Relaxed structures: WHfTe4

Biaxial strain was applied to a sheet of WHfTe4 in its plane. Positive strain is tensile. Only the atoms relaxed in the strained cells.

A sheet of WHfTe4, relaxed in PBE (VASP):
6
Lattice="6.4254 0 0 0 3.6975 0 0 0 16.6748" pbc="T T F"
Te 1.025 1.849 6.4
Te 4.362 0 6.576
Hf 2.001 0 8.337
W 5.439 1.849 8.337
Te 4.362 0 10.098
Te 1.025 1.849 10.275

A sheet of WHfTe4, +0.5% biaxial strain in its plane, relaxed in PBE (VASP):
6
Lattice="6.461 0 0 0 3.7172 0 0 0 16.6748" pbc="T T F"
Te 1.029 1.859 6.409
Te 4.389 0 6.582
Hf 2.013 0 8.337
W 5.468 1.859 8.337
Te 4.389 0 10.093
Te 1.029 1.859 10.266

A sheet of WHfTe4, +1% biaxial strain in its plane, relaxed in PBE (VASP):
6
Lattice="6.4932 0 0 0 3.7357 0 0 0 16.6748" pbc="T T F"
Te 1.03 1.868 6.42
Te 4.411 0 6.586
Hf 2.034 0 8.337
W 5.491 1.868 8.337
Te 4.411 0 10.089
Te 1.03 1.868 10.254

A sheet of WHfTe4, +1.5% biaxial strain in its plane, relaxed in PBE (VASP):
6
Lattice="6.5253 0 0 0 3.7542 0 0 0 16.6748" pbc="T T F"
Te 1.031 1.877 6.433
Te 4.432 0 6.588
Hf 2.06 0 8.337
W 5.511 1.877 8.337
Te 4.432 0 10.087
Te 1.031 1.877 10.242
